Relaxed structures: YB2

In YB2, one Y atom in 18 was replaced by Nb or W. All runs used one cell of 54 atoms, in which the atoms and the lattice relaxed.

Nb substituting for Y in YB2 (P6/mmm), 1 in 18, relaxed in r2SCAN:
{"group": "R-3m", "cell": {"a": 9.85, "c": 23.031}, "sites": [["B", "18h", 0.1078, 0.2156, 0.9186], ["B", "18h", 0.1079, 0.2158, 0.0815], ["B", "18h", 0.1105, 0.5552, 0.0833], ["B", "18h", 0.1106, 0.5553, 0.9169], ["B", "18h", 0.1109, 0.2219, 0.7492], ["B", "18h", 0.111, 0.222, 0.5839], ["Nb", "3a", 0, 0, 0], ["Y", "3b", 0, 0, 0.5], ["Y", "6c", 0, 0, 0.1668], ["Y", "6c", 0, 0, 0.3332], ["Y", "18f", 0, 0.3298, 0], ["Y", "18g", 0, 0.3343, 0.5]]}

Nb substituting for Y in YB2 (P6/mmm), 1 in 18, relaxed in PBEsol:
{"group": "R-3m", "cell": {"a": 9.778, "c": 22.764}, "sites": [["B", "18h", 0.1082, 0.2163, 0.9189], ["B", "18h", 0.1082, 0.2165, 0.0812], ["B", "18h", 0.1106, 0.5553, 0.0833], ["B", "18h", 0.1109, 0.2217, 0.7492], ["B", "18h", 0.111, 0.5555, 0.9169], ["B", "18h", 0.1111, 0.2222, 0.5838], ["Nb", "3a", 0, 0, 0], ["Y", "3b", 0, 0, 0.5], ["Y", "6c", 0, 0, 0.1664], ["Y", "6c", 0, 0, 0.3333], ["Y", "18f", 0, 0.3305, 0], ["Y", "18g", 0, 0.3344, 0.5]]}

W substituting for Y in YB2 (P6/mmm), 1 in 18, relaxed in r2SCAN:
{"group": "R-3m", "cell": {"a": 9.832, "c": 22.971}, "sites": [["B", "18h", 0.107, 0.2141, 0.9188], ["B", "18h", 0.1072, 0.2143, 0.0814], ["B", "18h", 0.1102, 0.5551, 0.0831], ["B", "18h", 0.1102, 0.5551, 0.9171], ["B", "18h", 0.1111, 0.2221, 0.7488], ["B", "18h", 0.1111, 0.5556, 0.2507], ["W", "3a", 0, 0, 0], ["Y", "3b", 0, 0, 0.5], ["Y", "6c", 0, 0, 0.1671], ["Y", "6c", 0, 0, 0.3333], ["Y", "18f", 0, 0.3288, 0], ["Y", "18g", 0, 0.3345, 0.5]]}

W substituting for Y in YB2 (P6/mmm), 1 in 18, relaxed in PBEsol:
{"group": "R-3m", "cell": {"a": 9.761, "c": 22.704}, "sites": [["B", "18h", 0.1075, 0.215, 0.9192], ["B", "18h", 0.1076, 0.2152, 0.081], ["B", "18h", 0.1104, 0.5552, 0.0832], ["B", "18h", 0.1107, 0.5553, 0.9171], ["B", "18h", 0.1109, 0.5555, 0.2506], ["B", "18h", 0.111, 0.2219, 0.7489], ["W", "3a", 0, 0, 0], ["Y", "3b", 0, 0, 0.5], ["Y", "6c", 0, 0, 0.1666], ["Y", "6c", 0, 0, 0.3334], ["Y", "18f", 0, 0.3296, 0], ["Y", "18g", 0, 0.3347, 0.5]]}
